Relaxed structures: CaGeO3

One point defect at a time was put into CaGeO3: Ca vacancy (site 2 of 2); Ca-on-Ge antisite; Ca interstitial. The perfect cell has 40 atoms. Its lattice was held, and the atoms relaxed.

CaGeO3 (C2/c), relaxed in HSE06:
{"group": "C2/c", "cell": {"a": 10.365, "b": 9.73, "c": 5.482, "beta": 101.94}, "sites": [["Ca", "4e", 0, 0.0972, 0.75], ["Ca", "4e", 0, 0.2997, 0.25], ["Ge", "8f", 0.2099, 0.408, 0.7725], ["O", "8f", 0.1201, 0.0982, 0.1555], ["O", "8f", 0.1264, 0.2667, 0.6411], ["O", "8f", 0.1512, 0.4553, 0.0504]]}

CaGeO3 (C2/c), relaxed in PBEsol:
{"group": "C2/c", "cell": {"a": 10.338, "b": 9.632, "c": 5.473, "beta": 101.82}, "sites": [["Ca", "4e", 0, 0.0963, 0.75], ["Ca", "4e", 0, 0.3028, 0.25], ["Ge", "8f", 0.2106, 0.4064, 0.7709], ["O", "8f", 0.1181, 0.0995, 0.1547], ["O", "8f", 0.1271, 0.2628, 0.6369], ["O", "8f", 0.1487, 0.4541, 0.049]]}

CaGeO3 (C2/c), relaxed in r2SCAN:
{"group": "C2/c", "cell": {"a": 10.373, "b": 9.637, "c": 5.481, "beta": 102.02}, "sites": [["Ca", "4e", 0, 0.0959, 0.75], ["Ca", "4e", 0, 0.3042, 0.25], ["Ge", "8f", 0.2107, 0.4065, 0.7691], ["O", "8f", 0.1194, 0.0997, 0.1559], ["O", "8f", 0.1278, 0.2629, 0.639], ["O", "8f", 0.1493, 0.457, 0.0433]]}

A neutral Ca vacancy (site 2 of 2) in CaGeO3 (C2/c), 40-atom cell, spin-polarized, relaxed in HSE06:
{"group": "C2", "cell": {"a": 13.44, "b": 9.73, "c": 10.365, "beta": 127.04}, "sites": [["Ca", "2a", 0, 0.0793, 0], ["Ca", "2a", 0, 0.4711, 0], ["Ca", "2b", 0, 0.9711, 0.5], ["Ca", "4c", 0.2363, 0.7766, 0.7513], ["Ca", "4c", 0.2444, 0.179, 0.7561], ["Ge", "4c", 0.0039, 0.7833, 0.7993], ["Ge", "4c", 0.0097, 0.2835, 0.2982], ["Ge", "4c", 0.2378, 0.9565, 0.4568], ["Ge", "4c", 0.244, 0.4638, 0.9529], ["O", "4c", 0.0399, 0.7912, 0.6683], ["O", "4c", 0.0462, 0.1361, 0.6786], ["O", "4c", 0.0568, 0.2757, 0.175], ["O", "4c", 0.0623, 0.6415, 0.1843], ["O", "4c", 0.1099, 0.9199, 0.2539], ["O", "4c", 0.1144, 0.3998, 0.7649], ["O", "4c", 0.1408, 0.8328, 0.996], ["O", "4c", 0.1456, 0.3381, 0.4959], ["O", "4c", 0.1953, 0.1088, 0.0679], ["O", "4c", 0.2033, 0.9684, 0.5898], ["O", "4c", 0.2048, 0.473, 0.0835], ["O", "4c", 0.2148, 0.625, 0.5592]]}

A neutral Ca vacancy (site 2 of 2) in CaGeO3 (C2/c), 40-atom cell, spin-polarized, relaxed in PBEsol:
{"group": "C2", "cell": {"a": 13.428, "b": 9.632, "c": 10.338, "beta": 127.07}, "sites": [["Ca", "2a", 0, 0.0711, 0], ["Ca", "2a", 0, 0.4647, 0], ["Ca", "2b", 0, 0.9675, 0.5], ["Ca", "4c", 0.2366, 0.7692, 0.7408], ["Ca", "4c", 0.2424, 0.1832, 0.749], ["Ge", "4c", 0.0011, 0.7847, 0.2068], ["Ge", "4c", 0.0095, 0.2832, 0.297], ["Ge", "4c", 0.2444, 0.9694, 0.4626], ["Ge", "4c", 0.2467, 0.4634, 0.959], ["O", "4c", 0.0412, 0.7874, 0.667], ["O", "4c", 0.0468, 0.132, 0.6787], ["O", "4c", 0.0533, 0.2735, 0.1691], ["O", "4c", 0.0621, 0.6376, 0.1821], ["O", "4c", 0.1151, 0.9202, 0.2567], ["O", "4c", 0.1199, 0.3957, 0.7672], ["O", "4c", 0.1342, 0.835, 0.9936], ["O", "4c", 0.1431, 0.339, 0.495], ["O", "4c", 0.1931, 0.1124, 0.0623], ["O", "4c", 0.2029, 0.9694, 0.5921], ["O", "4c", 0.2057, 0.4715, 0.089], ["O", "4c", 0.2079, 0.6354, 0.543]]}

A neutral Ca vacancy (site 2 of 2) in CaGeO3 (C2/c), 40-atom cell, spin-polarized, relaxed in r2SCAN:
{"group": "C2", "cell": {"a": 13.431, "b": 9.637, "c": 10.373, "beta": 127.04}, "sites": [["Ca", "2a", 0, 0.0718, 0], ["Ca", "2a", 0, 0.4679, 0], ["Ca", "2b", 0, 0.9697, 0.5], ["Ca", "4c", 0.2345, 0.7741, 0.747], ["Ca", "4c", 0.2425, 0.1833, 0.7525], ["Ge", "4c", 0.0011, 0.7825, 0.206], ["Ge", "4c", 0.0084, 0.2825, 0.2963], ["Ge", "4c", 0.2424, 0.9627, 0.4623], ["Ge", "4c", 0.2472, 0.4645, 0.9582], ["O", "4c", 0.0361, 0.7858, 0.6637], ["O", "4c", 0.046, 0.1321, 0.6799], ["O", "4c", 0.0572, 0.273, 0.1745], ["O", "4c", 0.0643, 0.6368, 0.1873], ["O", "4c", 0.1166, 0.9179, 0.2585], ["O", "4c", 0.1206, 0.3949, 0.7704], ["O", "4c", 0.1334, 0.8363, 0.9907], ["O", "4c", 0.1396, 0.3441, 0.4923], ["O", "4c", 0.194, 0.1123, 0.0641], ["O", "4c", 0.2034, 0.9689, 0.5915], ["O", "4c", 0.206, 0.4727, 0.0866], ["O", "4c", 0.2174, 0.6347, 0.5538]]}

A neutral Ca-on-Ge antisite in CaGeO3 (C2/c), 40-atom cell, spin-polarized, relaxed in HSE06:
40
Lattice="4.0513 -4.8649 5.3613 4.0513 4.8649 5.3613 -6.3133 -4.8649 5.3678" pbc="T T T"
Ca -0.257 -0.967 1.376
O 0.492 -0.91 3.545
Ge 2.178 -0.791 3.908
Ca -0.65 -3.065 4.111
O 3.075 -2.135 4.446
O -1.692 -1 4.571
O -2.643 -4.398 5.091
O 2.486 0.528 5.104
O -5.27 -3.839 6.092
O 0.245 -2.53 6.11
O -0.038 1.118 6.226
Ge -3.604 -3.856 6.54
Ge 1.635 0.993 6.631
Ca 3.657 -1.958 6.656
Ca -1.184 -0.901 6.764
Ge 0.698 -4 6.871
O -2.809 -2.466 7.126
O 2.4 -3.998 7.236
O 2.365 2.293 7.45
O -3.282 -5.139 7.773
O 1.917 -0.402 7.761
O -0.356 -4.459 8.177
O -0.611 -7.659 8.472
O 5.173 0.577 8.539
O 4.62 -2.209 8.703
O -0.666 -0.983 8.946
Ge 1.019 -0.847 9.267
Ca 3.25 -3.794 9.387
Ca -1.912 -2.992 9.366
Ge 5.333 -0.917 9.542
Ca 0.205 -6.013 9.616
O 1.753 -2.235 9.924
O 6.992 -1.118 9.97
O 4.359 -0.419 10.965
O -1.062 -5.352 11.261
O -1.088 -2.589 11.524
Ca 2.422 -1.864 12.039
Ge -0.475 -4.035 12.222
O 1.252 -4.017 12.444
Ca 1.809 -4.088 14.695

A neutral Ca-on-Ge antisite in CaGeO3 (C2/c), 40-atom cell, spin-polarized, relaxed in PBEsol (doubtful):
40
Lattice="4.0458 -4.8159 5.3583 4.0458 4.8159 5.3583 -6.2917 -4.8159 5.355" pbc="T T T"
Ca -0.238 -0.922 1.348
O 0.456 -0.89 3.545
Ge 2.146 -0.773 3.965
Ca -0.628 -3.015 4.113
O 3.019 -2.148 4.484
O -1.679 -0.982 4.608
O -2.64 -4.243 5.108
O 2.497 0.541 5.172
O -5.271 -3.752 6.053
O 0.245 -2.479 6.115
O -0.054 1.149 6.216
Ge -3.619 -3.758 6.585
Ca 3.669 -1.892 6.657
Ge 1.627 1.046 6.698
Ge 0.703 -3.981 6.842
Ca -1.208 -0.881 6.765
O 2.411 -3.932 7.228
O -2.809 -2.402 7.243
O 2.339 2.381 7.491
O -3.293 -5.083 7.797
O 1.943 -0.361 7.803
O -0.373 -4.551 8.108
O 5.114 0.517 8.447
O 4.648 -2.292 8.676
O -0.681 -1.013 8.961
Ge 0.998 -0.784 9.305
Ca 3.139 -3.762 9.388
Ca -1.864 -3.03 9.368
Ca 0.312 -6.171 9.488
Ge 5.343 -0.954 9.491
O 1.758 -2.156 9.993
O 7.009 -1.099 9.957
O 4.334 -0.42 10.896
O -0.974 -5.347 11.116
O -1.11 -2.57 11.49
Ge -0.438 -4.029 12.135
Ca 2.472 -1.74 12.079
O 1.283 -3.937 12.424
O 3.565 -2.954 13.632
Ca 1.85 -4.019 14.643

A neutral Ca-on-Ge antisite in CaGeO3 (C2/c), 40-atom cell, spin-polarized, relaxed in r2SCAN:
40
Lattice="4.0514 -4.8183 5.3556 4.0514 4.8183 5.3556 -6.3214 -4.8183 5.3681" pbc="T T T"
Ca -0.231 -0.923 1.36
O 0.46 -0.892 3.558
Ge 2.143 -0.769 3.941
Ca -0.632 -3.049 4.114
O 3.036 -2.132 4.439
O -1.706 -0.997 4.607
O -2.657 -4.293 5.129
O 2.486 0.515 5.17
O -5.281 -3.737 6.051
O 0.243 -2.501 6.128
O -0.044 1.159 6.214
Ge -3.635 -3.759 6.577
Ca 3.633 -1.888 6.64
Ge 1.624 1.036 6.679
Ge 0.697 -3.996 6.849
Ca -1.175 -0.87 6.783
O 2.397 -3.95 7.227
O -2.828 -2.383 7.18
O 2.359 2.348 7.474
O -3.32 -5.041 7.817
O 1.906 -0.357 7.807
O -0.379 -4.557 8.107
O 5.167 0.531 8.467
O 4.644 -2.259 8.659
O -0.687 -1.018 8.978
Ge 0.987 -0.802 9.308
Ca 3.176 -3.755 9.388
Ca -1.899 -3.034 9.382
Ge 5.348 -0.95 9.492
Ca 0.231 -6.135 9.563
O 1.752 -2.173 9.972
O 7 -1.131 9.958
O 4.347 -0.417 10.89
O -1.05 -5.291 11.151
O -1.088 -2.542 11.516
Ca 2.455 -1.756 12.077
Ge -0.454 -4.006 12.163
O 1.266 -3.961 12.415
O 3.536 -2.945 13.702
Ca 1.799 -4.048 14.654

A neutral Ca interstitial in CaGeO3 (C2/c), 40-atom cell, relaxed in HSE06:
41
Lattice="4.0513 -4.8649 5.3613 4.0513 4.8649 5.3613 -6.3133 -4.8649 5.3678" pbc="T T T"
Ca 0.153 -1.012 1.322
O 0.316 -1.054 3.556
Ca -0.916 -3.146 3.947
Ge 1.975 -1.068 4.129
O 2.62 0.359 5.085
O -2.727 -4.348 5.166
O 0.353 -4.886 5.425
O 1.411 -1.795 5.789
O 0.054 0.938 6.217
Ge -3.683 -3.832 6.611
Ca -1.32 -0.952 6.615
Ge 1.72 0.748 6.577
Ge 0.683 -3.223 6.687
Ca 3.631 -2.044 6.657
O 2.531 2.187 7.163
Ca 1.062 -5.956 7.319
O 2.235 -3.942 7.315
O -2.82 -2.519 7.266
O -3.707 -5.207 7.714
O 2.125 -0.28 8.022
O 5.073 0.554 8.327
O -0.632 -4.795 8.57
O -0.315 -7.385 8.737
O 4.597 -2.196 8.771
O -0.55 -1.033 8.843
Ca -1.996 -3.063 9.317
O -3.029 -7.05 9.377
Ge 1.082 -0.865 9.394
Ca 3.139 -3.824 9.471
Ge 5.336 -0.816 9.477
Ge -0.07 -5.973 9.737
O 1.698 -5.885 9.853
O 6.991 -0.982 10.001
O 1.819 -2.164 10.208
O -0.831 -5.626 11.3
O -0.952 -2.763 11.342
O -1.288 -8.633 11.455
Ge -0.364 -4.126 12.175
O 1.33 -4.106 12.502
Ca 1.982 -1.833 12.54
Ca 2.12 -4.092 14.679

A neutral Ca interstitial in CaGeO3 (C2/c), 40-atom cell, relaxed in PBEsol:
41
Lattice="4.0458 -4.8159 5.3583 4.0458 4.8159 5.3583 -6.2917 -4.8159 5.355" pbc="T T T"
Ca 0.132 -0.994 1.334
O 0.287 -1.029 3.559
Ca -0.908 -3.122 3.958
Ge 1.958 -1.038 4.128
O 2.658 0.383 5.075
O -2.698 -4.299 5.175
O 1.333 -1.689 5.838
O 0.067 1.018 6.208
Ge -3.677 -3.761 6.611
Ca 3.595 -2.018 6.622
Ca -1.262 -0.922 6.577
Ge 1.732 0.721 6.579
Ge 0.656 -3.216 6.727
O 2.579 2.156 7.182
Ca 1.045 -5.966 7.261
O 2.251 -3.933 7.285
O -2.785 -2.449 7.261
O -3.685 -5.151 7.724
O 2.17 -0.295 8.043
O 5.075 0.586 8.335
O -0.607 -4.74 8.522
O -0.31 -7.343 8.709
O 4.601 -2.208 8.703
O -0.549 -1.042 8.803
Ca -1.981 -3.026 9.305
O -3.03 -7.003 9.41
Ca 3.141 -3.793 9.438
Ge 1.082 -0.876 9.396
Ge 5.322 -0.83 9.455
Ge -0.048 -5.921 9.717
O 1.729 -5.84 9.837
O 6.981 -1.002 10.013
O 1.814 -2.188 10.216
O 4.348 -0.052 10.768
O -0.834 -5.574 11.285
O -0.911 -2.691 11.306
O -1.292 -8.542 11.43
Ge -0.337 -4.067 12.154
O 1.37 -4.059 12.485
Ca 1.995 -1.803 12.525
Ca 2.114 -4.073 14.662

A neutral Ca interstitial in CaGeO3 (C2/c), 40-atom cell, relaxed in r2SCAN:
41
Lattice="4.0514 -4.8183 5.3556 4.0514 4.8183 5.3556 -6.3214 -4.8183 5.3681" pbc="T T T"
Ca 0.099 -0.98 1.317
O 0.309 -0.996 3.54
Ca -0.893 -3.103 3.985
Ge 1.964 -1.034 4.118
O 2.662 0.334 5.131
O -2.716 -4.323 5.21
O 1.304 -1.764 5.775
O 0.085 1.033 6.21
Ge -3.696 -3.754 6.625
Ca 3.6 -2.001 6.605
Ca -1.266 -0.917 6.6
Ge 1.738 0.745 6.6
Ge 0.668 -3.221 6.716
O 2.576 2.164 7.197
Ca 1.007 -5.981 7.253
O 2.25 -3.951 7.261
O -2.816 -2.436 7.256
O -3.674 -5.092 7.784
O 2.123 -0.305 8.033
O 5.082 0.57 8.31
O -0.632 -4.785 8.545
O 4.594 -2.198 8.701
O -0.311 -7.367 8.751
O -0.562 -1.029 8.836
Ca -2.005 -3.051 9.305
O -3.064 -7 9.403
Ca 3.132 -3.798 9.434
Ge 1.066 -0.868 9.41
Ge 5.317 -0.825 9.44
Ge -0.047 -5.94 9.733
O 1.721 -5.844 9.847
O 6.964 -1.01 9.995
O 1.8 -2.182 10.207
O 4.354 -0.047 10.746
O -0.835 -5.566 11.282
O -0.935 -2.691 11.329
O -1.296 -8.541 11.446
Ge -0.355 -4.068 12.157
O 1.343 -4.057 12.486
Ca 1.975 -1.789 12.536
Ca 2.087 -4.077 14.671
